Computed properties of Al4Si3GeO14 (R-3m)

Al4Si3GeO14 was built from Sc2Si2O7 (Fd-3m) by replacing 25% of the Si by Ge in an ordered pattern, then replacing Sc by Al.

Method
VASP relaxed the cell in HSE06, with PBE PAW potentials (O, Al, Si, Ge_d), a 520 eV cutoff, Gaussian smearing of 0.02 eV, 25% exact exchange screened at 0.2 1/Å, and energies, forces and stresses corrected to twice the k-points along each axis by r2SCAN's change. That geometry also served for G0W0@PBE (VASP).

Computing times, on virtual CPUs of a shared Intel Xeon server
Method | k-points | One run
HSE06 (VASP) | 2×2×2 | 5.2 min on 6 CPUs
r2SCAN (VASP) | 4×4×4 | 4.8 min on 1 CPU
mBJ (VASP) | 4×4×4 | 6.7 min on 1 CPU
G0W0@PBE (VASP) | 3×3×3 | 14 min on 16 CPUs
evGW@r2SCAN (VASP) | 2×2×2 | 6.5 min on 16 CPUs
One run is the wall time to compute the 22-atom cell from scratch, at fixed geometry with those k-points, plus any analysis of its bands, orbitals and charges, which differs between methods. Semilocal runs correct the energies, forces and stresses of HSE06 (VASP) for a coarse k-mesh, and a single run's time leaves them out.

The G0W0@PBE gap is rough, as its basis and k-mesh aren't fully converged. Optical values are for the mean permittivity over polarisations, from direct transitions, broadened by 0.1 eV or more, and lack excitons, local fields and phonons. They have a k-mesh of their own, which can leave them a few per cent off. For G0W0@PBE they come from the transitions of r2SCAN, all moved by the difference between the direct gaps, which can jump by a few tenths of an eV where that gap changes its k-point or its bands. For HSE06 they come from its own bands, often on a coarser mesh. The onset of absorption is not the band gap. In tests on known crystals, it was typically 23% too low in PBEsol and 8% too low in r2SCAN, but 9% too high with the hybrid HSE06. The HSE06 k-mesh is coarse, which can put its gap about 0.1 eV off.

Structure
data_Al4Si3GeO14
_symmetry_space_group_name_H-M 'R-3m'
_symmetry_Int_Tables_number 166
_cell_length_a 6.214
_cell_length_b 6.214
_cell_length_c 16.941
_cell_angle_alpha 90
_cell_angle_beta 90
_cell_angle_gamma 120
loop_
_atom_site_label
_atom_site_fract_x
_atom_site_fract_y
_atom_site_fract_z
O1 0 0 0.1132
O2 0.0109 0.5055 0.1144
O3 0.3998 0.1999 0.0054
Ge1 0 0 0.5
Si1 0 0.5 0
Al1 0 0 0
Al2 0 0.5 0.5

Stability
At 0 K, the machine-learned potential MACE-MPA-0 finds no imaginary vibration at the zone centre.

Properties
Property | Method and value
Band gap (eV) | HSE06 gives 4.41, G0W0@PBE gives 4.96
Formation energy (eV/atom) | HSE06 gives −2.610
Volume per atom (Å³) | HSE06 gives 8.58
Onset of strong absorption (10 per μm), in eV | HSE06 gives 6.44, G0W0@PBE gives 6.54

In HSE06 the gap is indirect; the conduction edge is mainly Ge s, O s and O p. evGW@r2SCAN tends to overestimate gaps. The self-consistent evGW@r2SCAN in the program VASP gives a band gap of 5.89 eV. PBEsol in the program VASP disagrees on the band gap, giving 2.50 eV. r2SCAN in the program VASP disagrees on the band gap, giving 3.08 eV.